Relaxed structures: BaPt4In6

One point defect at a time was put into BaPt4In6: In vacancy (11-fold site); In vacancy (12-fold site); In-on-Pt antisite (8-fold site). The perfect cell has 33 atoms. Its lattice was held, and the atoms relaxed.

BaPt4In6 (P-6m2), relaxed in r2SCAN:
{"group": "P-6m2", "cell": {"a": 7.865, "c": 4.419}, "sites": [["Ba", "1a", 0, 0, 0], ["In", "3j", 0.0679, 0.5339, 0], ["In", "3k", 0.3946, 0.1973, 0.5], ["Pt", "1e", "2/3", "1/3", 0], ["Pt", "3k", 0.2101, 0.4201, 0.5]]}

A neutral In vacancy (11-fold site) in BaPt4In6 (P-6m2), 33-atom cell, relaxed in r2SCAN:
32
Lattice="7.8654 0 -4.419 -3.9327 -6.8116 -4.419 -3.9327 6.8116 -4.419" pbc="T T T"
In 1.579 -3.663 -8.873
Pt -3.936 -2.204 -8.852
Pt 3.903 -2.254 -8.838
Ba -0.035 0.02 -8.838
In 3.961 0.464 -8.803
In -4.058 0.59 -8.829
In 2.344 3.192 -8.788
Pt -0.059 4.511 -8.824
Ba 3.923 6.793 -8.846
Pt -1.412 -5.392 -6.729
In 3.982 -4.119 -6.691
Pt 0 -2.888 -6.717
In 5.581 -1.448 -6.725
Pt 1.449 -5.364 -6.633
In -2.307 -1.389 -6.566
In 2.319 -1.364 -6.622
In -5.524 -1.326 -6.635
Pt -2.495 1.428 -6.624
Pt 2.471 1.413 -6.63
Pt 5.451 1.394 -6.629
In -0.026 2.687 -6.637
Pt 3.944 3.966 -6.627
In -1.612 5.472 -6.629
In 1.593 5.49 -6.62
In -3.821 -4.11 -6.532
Pt -5.365 1.444 -6.541
Pt -3.902 3.919 -6.528
In 3.981 0.425 -4.474
In 2.341 3.186 -4.469
In 1.393 -3.592 -4.428
Ba 0.011 0.018 -4.411
In -2.31 3.152 -4.364

A neutral In vacancy (11-fold site) in BaPt4In6 (P-6m2), 33-atom cell, relaxed in PBEsol:
32
Lattice="7.8073 0 -4.3933 -3.9037 -6.7613 -4.3933 -3.9037 6.7613 -4.3933" pbc="T T T"
In 1.57 -3.631 -8.817
Pt -3.907 -2.187 -8.799
Pt 3.893 -2.247 -8.787
Ba -0.036 0.021 -8.787
In -4.03 0.583 -8.78
Pt -0.059 4.477 -8.774
Ba 3.892 6.741 -8.793
In 2.327 3.169 -8.738
Pt -1.398 -5.342 -6.683
Pt -0.005 -2.875 -6.671
In 5.544 -1.425 -6.679
Pt 1.438 -5.324 -6.592
In 3.952 -4.097 -6.65
In 2.295 -1.352 -6.588
In -5.489 -1.312 -6.592
Pt -2.478 1.417 -6.588
Pt 2.462 1.405 -6.591
Pt 5.402 1.389 -6.59
In -0.023 2.661 -6.598
Pt 3.918 3.927 -6.588
In -1.61 5.437 -6.59
In 1.588 5.451 -6.582
In -3.801 -4.088 -6.5
In -2.283 -1.374 -6.53
Pt -5.32 1.442 -6.509
Pt -3.88 3.882 -6.497
In 1.384 -3.562 -4.4
Ba 0.012 0.021 -4.386
In 3.95 0.423 -4.441
In -3.878 0.456 -4.363
In 2.323 3.162 -4.442
In -2.295 3.129 -4.346

A neutral In vacancy (12-fold site) in BaPt4In6 (P-6m2), 33-atom cell, relaxed in r2SCAN:
32
Lattice="7.8654 0 -4.419 -3.9327 -6.8116 -4.419 -3.9327 6.8116 -4.419" pbc="T T T"
In 1.586 -3.566 -8.894
Ba 0.128 -0.123 -8.945
In 3.88 0.431 -8.886
In -3.985 0.409 -8.782
In -2.359 3.133 -8.837
In 2.356 3.181 -8.838
Pt 3.992 -2.284 -8.731
Ba -7.695 -0.049 -8.732
In -2.444 -1.355 -6.652
In -0.031 2.62 -6.682
In -1.573 5.487 -6.656
In 1.608 5.486 -6.654
Pt -1.463 -5.378 -6.613
Pt 1.442 -5.373 -6.629
In 3.918 -4.135 -6.603
In -3.981 -4.018 -6.605
Pt -0.007 -2.855 -6.644
In 2.327 -1.381 -6.601
In 5.581 -1.283 -6.575
Pt 2.428 1.348 -6.633
Pt -2.523 1.432 -6.616
Pt 5.363 1.469 -6.641
Pt -5.386 1.56 -6.632
Pt 3.821 3.884 -6.625
Pt -3.886 4.035 -6.624
Pt 0.041 4.496 -4.526
In -1.525 -3.603 -4.434
Pt 3.927 -2.267 -4.419
Ba -0.028 0.016 -4.419
In 3.973 0.476 -4.42
In 2.357 3.122 -4.404
In -2.366 3.235 -4.371

A neutral In vacancy (12-fold site) in BaPt4In6 (P-6m2), 33-atom cell, relaxed in PBEsol:
32
Lattice="7.8073 0 -4.3933 -3.9037 -6.7613 -4.3933 -3.9037 6.7613 -4.3933" pbc="T T T"
Ba 0.124 -0.12 -8.892
In 1.573 -3.537 -8.84
In 3.851 0.427 -8.832
In -2.344 3.113 -8.786
In 2.341 3.156 -8.787
Pt 3.961 -2.266 -8.683
Ba -7.641 -0.048 -8.681
In -3.957 0.406 -8.733
Pt -1.451 -5.334 -6.574
Pt 1.422 -5.328 -6.59
In 3.888 -4.112 -6.565
In -3.948 -4.001 -6.566
Pt -0.01 -2.838 -6.606
In 2.303 -1.364 -6.56
In -2.413 -1.342 -6.614
Pt 2.421 1.348 -6.595
Pt -2.508 1.427 -6.576
Pt -5.343 1.536 -6.593
Pt 5.318 1.459 -6.604
In -0.027 2.597 -6.642
Pt 3.806 3.859 -6.586
Pt -3.861 3.991 -6.584
In -1.571 5.449 -6.62
In 1.602 5.45 -6.615
In 5.545 -1.275 -6.537
Pt 0.04 4.464 -4.497
In -1.515 -3.578 -4.404
Pt 3.898 -2.251 -4.393
Ba -0.029 0.017 -4.393
In 3.94 0.473 -4.394
In 2.341 3.101 -4.383
In -2.348 3.213 -4.348

A neutral In-on-Pt antisite (8-fold site) in BaPt4In6 (P-6m2), 33-atom cell, relaxed in r2SCAN:
33
Lattice="7.8654 0 -4.419 -3.9327 -6.8116 -4.419 -3.9327 6.8116 -4.419" pbc="T T T"
In -4.053 0.413 -8.946
In 2.391 3.175 -8.862
In 1.575 -3.658 -8.843
Pt 3.934 -2.313 -8.835
Ba -0.012 0.004 -8.828
In 3.84 0.397 -8.736
Pt -1.489 -5.374 -6.666
Pt 0.011 -2.866 -6.657
In -1.611 5.469 -6.664
Pt 1.473 -5.384 -6.616
In -3.954 -4.166 -6.627
In 3.946 -4.136 -6.63
In -2.337 -1.503 -6.623
In -5.541 -1.339 -6.593
In 2.329 -1.344 -6.629
In 5.555 -1.349 -6.627
Pt -5.392 1.388 -6.618
Pt 2.488 1.424 -6.6
Pt 5.399 1.417 -6.641
In -2.553 1.474 -6.629
In 0.133 2.776 -6.634
Pt -3.897 3.975 -6.639
Pt 3.91 3.977 -6.591
In 1.631 5.507 -6.63
In 1.576 -3.524 -4.521
In -1.554 -3.658 -4.395
Pt 3.97 -2.25 -4.422
Ba -0.009 0.008 -4.429
In 3.956 0.465 -4.414
In 2.38 3.167 -4.419
Pt 0.018 4.531 -4.419
Ba -3.929 6.81 -4.419
In -2.384 3.303 -4.311

A neutral In-on-Pt antisite (8-fold site) in BaPt4In6 (P-6m2), 33-atom cell, relaxed in PBEsol:
33
Lattice="7.8073 0 -4.3933 -3.9037 -6.7613 -4.3933 -3.9037 6.7613 -4.3933" pbc="T T T"
In -4.022 0.413 -8.886
In 1.564 -3.633 -8.791
Ba -0.009 0.003 -8.778
In 2.374 3.152 -8.807
In 3.812 0.397 -8.694
Pt -1.471 -5.33 -6.628
Pt 1.453 -5.34 -6.573
In -3.925 -4.142 -6.589
In 3.914 -4.112 -6.59
Pt 0.011 -2.85 -6.619
In -2.316 -1.484 -6.584
In -5.508 -1.328 -6.556
In 2.305 -1.331 -6.59
In 5.518 -1.334 -6.59
Pt -5.349 1.383 -6.58
Pt 2.473 1.416 -6.561
Pt 5.351 1.411 -6.607
In -2.52 1.455 -6.59
In 0.127 2.747 -6.595
Pt -3.872 3.941 -6.6
Pt 3.881 3.939 -6.552
In -1.603 5.434 -6.623
In 1.625 5.47 -6.591
In 1.563 -3.5 -4.486
In -1.543 -3.632 -4.373
Pt -3.902 -2.295 -4.39
Pt 3.94 -2.235 -4.396
Ba -0.007 0.006 -4.402
In 3.928 0.462 -4.389
In 2.36 3.145 -4.393
Pt 0.017 4.498 -4.393
Ba -3.9 6.759 -4.393
In -2.369 3.276 -4.294
